Monoclinic V2W2MoC3N2 from first principles

This crystal was built from V2W2MoN5 (Cm; itself made from WN by substitution) by replacing 60% of the N by C in an ordered pattern.

Method
r2SCAN: meta-GGA DFT (our DFT code), gave the structure
SevenNet-l3i5: machine-learned potential, relaxed for itself

Computing times, on virtual CPUs of a shared Intel Xeon (Granite Rapids) server
Method | k-points | One run
r2SCAN (our DFT code) | 11×6×11 | 2.6 min on 4 CPUs
r2SCAN (VASP) | 11×6×11 | not given
LAK (VASP) | 11×6×11 | not given
SevenNet-l3i5 | n/a | under 1 s on 1 CPU
One run is the wall time to compute the 10-atom cell from scratch, at fixed geometry with those k-points, plus any analysis of its bands, orbitals and charges, which differs between methods.

The formation energy's elemental references include diamond-cubic C. The density of states is a broadened average over interpolated bands, and can be 20% or more from the value at the Fermi level itself.

Properties
Property | r2SCAN | SevenNet-l3i5
Formation energy (eV/atom) | −0.555 | −0.453
Volume per atom (Å³) | 9.71 | 9.88
Bulk modulus (GPa) | n/a | 371
Density of states within 0.4 eV of E_F (states/eV per atom) | 0.17 | n/a

It has no band gap in r2SCAN, and the states at the Fermi level are mainly V d and W d.

Stability
At 0 K, SevenNet-l3i5 finds no imaginary vibration in a supercell of 20 atoms. Its r2SCAN energy of mixing from V2W2MoN5 and V2W2MoC5 in the Cm structure is −139 meV/atom.

Structure
The crystal is monoclinic (Cm). Its primitive cell in extended XYZ format, in Å:
10
Lattice="0 2.8567 0 -0.5979 0 5.602 6.0584 -1.4284 0.0928" pbc="T T T"
N 0.333 1.428 0.744
N 2.263 1.428 5.299
C 1.307 0 3.007
C 3.826 0 1.897
C 4.815 1.428 4.207
V 4.759 1.428 0.652
V 2.268 1.428 1.715
Mo -0.288 1.428 2.776
W 0.658 0 5.084
W 3.222 0 3.964